Relaxed structures: WS2

In a sheet of WS2, every W atom was replaced by V, Nb or Mo. Each began in the structure of WS2, and the atoms and the in-plane lattice relaxed within its symmetry.

A sheet of VS2, spin-polarized, relaxed in PBEsol (GPAW):
3
Lattice="3.1285 0 0 -1.5643 2.7094 0 0 0 16.0504" pbc="T T F"
S 1.564 0.903 6.538
V 0 1.806 8.025
S 1.564 0.903 9.512

A sheet of VS2, held on the lattice of WS2, spin-polarized, relaxed in PBEsol (GPAW):
3
Lattice="3.1457 0 0 -1.5728 2.7242 0 0 0 16.1514" pbc="T T F"
S 1.573 0.908 6.594
V 0 1.816 8.076
S 1.573 0.908 9.558
